Relaxed structures: SiC

The amount of Na in SiC was varied, by putting it in place of one Si atom (site 6 of 7) in cells of 56 and 14 atoms. In each cell the atoms and the lattice relaxed.

Na substituting for Si (site 6 of 7) in SiC (R3m), 3.57% Na, spin-polarized, relaxed in r2SCAN:
56
Lattice="6.1839 0.0165 0.0273 3.0776 -5.3306 0 -3.1656 1.7261 -17.7323" pbc="T T T"
C 1.411 0.813 -17.3
C 2.928 -1.865 -17.151
C -0.142 -1.852 -17.118
C -1.673 0.801 -17.118
Si 2.829 -1.922 -15.306
Si -0.078 -1.686 -15.236
Si -1.498 0.774 -15.236
Na 1.914 1.104 -15.014
C 1.334 -2.785 -14.562
C 0.004 0.001 -14.56
C 4.412 -2.002 -14.387
C 3.551 -0.511 -14.387
Si 0.027 0.014 -12.694
Si 1.483 -2.699 -12.636
Si 4.585 -2.568 -12.59
Si 3.147 -0.078 -12.59
C 1.587 0.915 -12.101
C -0.017 -1.759 -12.005
C -1.531 0.863 -12.005
C 3.016 -1.814 -11.925
Si -0.021 -1.778 -10.121
Si 3.049 -1.795 -10.071
Si -1.549 0.869 -10.121
Si 1.549 0.893 -10.14
C 3.072 -3.579 -9.484
C 6.162 -3.551 -9.488
C 1.516 -0.883 -9.484
C 4.607 -0.896 -9.472
Si 3.057 -3.578 -7.594
Si 6.145 -3.561 -7.59
Si 1.509 -0.896 -7.594
Si 4.603 -0.898 -7.582
C 1.505 -2.686 -6.986
C 4.597 -2.679 -6.966
C -0.041 -0.025 -6.971
C 3.057 -0.011 -6.966
Si 1.493 -2.693 -5.089
Si 4.586 -2.685 -5.074
Si -0.047 -0.029 -5.084
Si 3.047 -0.018 -5.074
C 4.574 -4.468 -4.47
C 3.035 -1.803 -4.46
C 7.667 -4.457 -4.438
C 6.13 -1.794 -4.438
Si 4.569 -4.471 -2.579
Si 3.029 -1.806 -2.561
Si 7.661 -4.465 -2.538
Si 6.121 -1.796 -2.538
C 1.48 -2.701 -1.922
C 4.57 -2.704 -1.944
C -0.043 -0.026 -1.94
C 3.022 -0.023 -1.944
Si 4.559 -2.676 -0.05
Si 3.04 -0.047 -0.05
Si 7.66 -2.686 -0.001
Si 6.125 -0.019 -0.005

Na substituting for Si (site 6 of 7) in SiC (R3m), 3.57% Na, spin-polarized, relaxed in PBEsol:
56
Lattice="6.1845 0.017 0.0286 3.0775 -5.3304 0 -3.1694 1.7238 -17.7295" pbc="T T T"
C 1.405 0.81 -17.3
C 2.921 -1.869 -17.15
C -0.148 -1.856 -17.114
C -1.68 0.797 -17.114
Si 2.813 -1.931 -15.304
Si -0.081 -1.681 -15.229
Si -1.495 0.768 -15.229
Na 1.925 1.11 -15.016
C 1.32 -2.793 -14.556
C 0.021 0.011 -14.564
C 4.403 -1.981 -14.379
C 3.565 -0.529 -14.379
Si 0.028 0.015 -12.697
Si 1.481 -2.7 -12.634
Si 4.585 -2.568 -12.585
Si 3.147 -0.077 -12.585
C 1.588 0.916 -12.098
C -0.018 -1.757 -12.004
C -1.529 0.861 -12.004
C 3.012 -1.816 -11.922
Si -0.021 -1.777 -10.12
Si 3.047 -1.796 -10.067
Si -1.548 0.868 -10.12
Si 1.55 0.893 -10.141
C 3.073 -3.581 -9.481
C 6.162 -3.551 -9.486
C 1.514 -0.881 -9.481
C 4.605 -0.896 -9.47
Si 3.057 -3.579 -7.592
Si 6.144 -3.561 -7.589
Si 1.507 -0.896 -7.592
Si 4.602 -0.898 -7.581
C 1.504 -2.687 -6.985
C 4.596 -2.68 -6.963
C -0.043 -0.026 -6.968
C 3.056 -0.012 -6.963
Si 1.491 -2.694 -5.089
Si 4.584 -2.686 -5.073
Si -0.05 -0.03 -5.083
Si 3.045 -0.019 -5.073
C 4.572 -4.469 -4.47
C 3.032 -1.804 -4.458
C 7.665 -4.458 -4.435
C 6.128 -1.796 -4.435
Si 4.566 -4.472 -2.579
Si 3.025 -1.808 -2.561
Si 7.659 -4.465 -2.535
Si 6.118 -1.797 -2.535
C 1.477 -2.702 -1.92
C 4.567 -2.705 -1.944
C -0.046 -0.028 -1.939
C 3.02 -0.025 -1.944
Si 4.555 -2.681 -0.05
Si 3.034 -0.047 -0.05
Si 7.658 -2.687 0.002
Si 6.127 -0.018 -0.004

Na substituting for Si (site 6 of 7) in SiC (R3m), 14.3% Na, spin-polarized, relaxed in r2SCAN (doubtful: the cells may differ in a second way, such as a distortion that only some of them made, so their differences needn't come from the stated change):
14
Lattice="-3.0814 0 0 1.5407 -2.6685 0 1.5407 0.8895 19.2279" pbc="T T T"
Na -1.541 -0.89 2.471
C 0 -1.779 4.179
Si 0 -1.779 6.051
C -1.541 -0.89 6.694
Si -1.541 -0.89 8.584
C 0 0 9.209
Si 0 0 11.098
C 0 -1.779 11.724
Si 0 -1.779 13.613
C 1.541 -0.89 14.236
Si 1.541 -0.89 16.134
C 0 -1.779 16.755
Si 0 -1.779 18.682
C 0 0 19.172

Na substituting for Si (site 6 of 7) in SiC (R3m), 14.3% Na, spin-polarized, relaxed in PBEsol (doubtful: the cells may differ in a second way, such as a distortion that only some of them made, so their differences needn't come from the stated change):
14
Lattice="-3.0814 0 0 1.5407 -2.6685 0 1.5407 0.8895 19.1847" pbc="T T T"
Na -1.541 -0.89 2.439
C 0 -1.779 4.152
Si 0 -1.779 6.027
C -1.541 -0.89 6.672
Si -1.541 -0.89 8.561
C 0 0 9.186
Si 0 0 11.075
C 0 -1.779 11.701
Si 0 -1.779 13.591
C 1.541 -0.89 14.209
Si 1.541 -0.89 16.113
C 0 -1.779 16.717
Si 0 -1.779 18.665
C 0 0 19.14
